Hexagonal TaPd2Al from first principles

TaPd2Al was derived from HfPd2Al (P63/mmc) by replacing Hf by Ta.

The geometry is from r2SCAN (VASP, 450 eV cutoff) under symmetry constraints. Single-point runs followed with the hybrid HSE06 (VASP). Values from the machine-learned potential PET-OMAD-S follow a separate relaxation.

Computing times, on virtual CPUs of a shared AMD EPYC server
Method | k-points | One run
r2SCAN (VASP) | 10×10×4 | not given
r2SCAN (GPAW) | 10×10×4 | 3.9 min on 8 CPUs
r2SCAN+rVV10 (VASP) | 10×10×4 | not given
MS-B86bl (VASP) | 10×10×4 | not given
HSE06 (VASP) | 8×8×4 | not given
PET-OMAD-S | n/a | under 1 s on 1 CPU
PBEsol+DMFT (w2dynamics) | 12×12×6 | not given
One run is the wall time to compute the 8-atom cell from scratch, at fixed geometry with those k-points, plus any analysis of its bands, orbitals and charges, which differs between methods. HSE06 (VASP) takes its exact exchange from every second k-point along each axis. DMFT's k-points and times are for primitive cells, which can have fewer atoms, and one run covers its bands and all the iterations of its loop.

HSE06 tends to make a metal's bands too wide and its moments too large, so a GGA is often nearer to measurement. The density of states is a broadened average over interpolated bands, and can be 20% or more from the value at the Fermi level itself.

data_TaPd2Al
_symmetry_space_group_name_H-M 'P63/mmc'
_symmetry_Int_Tables_number 194
_cell_length_a 4.243
_cell_length_b 4.243
_cell_length_c 8.218
_cell_angle_alpha 90
_cell_angle_beta 90
_cell_angle_gamma 120
loop_
_atom_site_label
_atom_site_fract_x
_atom_site_fract_y
_atom_site_fract_z
Al1 0 0 0
Pd1 0.6667 0.3333 0.086
Ta1 0.3333 0.6667 0.25

Property | Method and value
Formation energy (eV/atom) | r2SCAN gives −0.472, PET-OMAD-S gives −0.513
Volume per atom (Å³) | r2SCAN gives 16.02, PET-OMAD-S gives 15.76
Bulk modulus (GPa) | PET-OMAD-S gives 188
Density of states at E_F (states/eV per atom) | r2SCAN gives 0.59, HSE06 gives 0.43

It has no band gap in r2SCAN, and the states at the Fermi level are mainly Pd d and Ta d. It has none in HSE06 either. Dynamical mean-field theory (PBEsol+DMFT in w2dynamics; U = 5.1 eV and J = 0.7 eV on Pd d) describes the paramagnet at 600 K. Such results depend on U and J. The paramagnet is a Fermi liquid. It has a mass enhancement of 1.0 and no large unscreened d moment.

At 0 K, PET-OMAD-S finds no imaginary vibration in a supercell of 32 atoms.